Computed properties of WMo3C4 (P-3m1)

This crystal was modelled from WMo3N4 (P-3m1; itself made from MoN by substitution) by replacing N by C.

Quantum ESPRESSO relaxed the cell in LDA, with GBRV 1.5 ultrasoft LDA pseudopotentials, cutoffs of 50 Ry for the orbitals and 400 Ry for the density, and Gaussian smearing of 0.1 eV. A copy was also relaxed with the machine-learned potential PET-OMat-S and PBE (VASP).

Computing times, on virtual CPUs of a shared server
Method | k-points | One run
LDA (Quantum ESPRESSO) | 16×16×4 | 74 s on 8 CPUs
PBE (VASP) | 16×16×4 | not given
r2SCAN (VASP) | 16×16×4 | not given
PET-OMat-S | n/a | under 1 s on 1 CPU
One run is the wall time to compute the 8-atom cell from scratch, at fixed geometry with those k-points, plus any analysis of its bands, orbitals and charges, which differs between methods.

The density of states is a broadened average over interpolated bands, and can be 20% or more from the value at the Fermi level itself. The formation energy's elemental references include diamond-cubic C.

The crystal is trigonal, P-3m1 (No. 164), with a = 2.878 Å, c = 11.260 Å. Its sites are C 2d (2/3, 1/3, 0.3732), 2d (2/3, 1/3, 0.1270); Mo 2c (0, 0, 0.2506), 1b (0, 0, 1/2); W 1a (0, 0, 0).

Property | Method and value
Formation energy (eV/atom) | LDA gives −0.115, PET-OMat-S gives −0.108, PBE gives −0.088
Volume per atom (Å³) | LDA gives 10.10, PET-OMat-S gives 10.49, PBE gives 10.48
Bulk modulus (GPa) | PET-OMat-S gives 351
Density of states at E_F (states/eV per atom) | LDA gives 0.31, PBE gives 0.32

It has no band gap in LDA, and the states at the Fermi level are mainly Mo d and W d.

At 0 K, PET-OMat-S finds no imaginary vibration in a supercell of 32 atoms.